Relaxed structures: Co6AgNi

In Co6AgNi, every Co atom was replaced by Fe, Ru, Rh or Ir. Each began in the structure of Co6AgNi, and the atoms and the lattice relaxed within its symmetry.

Co6AgNi (P-6m2), spin-polarized, relaxed in PBEsol (VASP):
{"group": "P-6m2", "cell": {"a": 5.053, "c": 4.05}, "sites": [["Ag", "1d", "1/3", "2/3", 0.5], ["Co", "3j", 0.1569, 0.3139, 0], ["Co", "3k", 0.3326, 0.1663, 0.5], ["Ni", "1e", "2/3", "1/3", 0]]}

Rh6AgNi (P-6m2), spin-polarized, relaxed in PBEsol (VASP):
{"group": "P-6m2", "cell": {"a": 5.378, "c": 4.354}, "sites": [["Ag", "1d", "1/3", "2/3", 0.5], ["Ni", "1e", "2/3", "1/3", 0], ["Rh", "3j", 0.1645, 0.329, 0], ["Rh", "3k", 0.3394, 0.1697, 0.5]]}

Ru6AgNi (P-6m2), held on the lattice of Co6AgNi, relaxed in PBEsol (VASP):
{"group": "P-6m2", "cell": {"a": 5.053, "c": 4.05}, "sites": [["Ag", "1d", "1/3", "2/3", 0.5], ["Ni", "1e", "2/3", "1/3", 0], ["Ru", "3j", 0.1669, 0.3338, 0], ["Ru", "3k", 0.3423, 0.1712, 0.5]]}
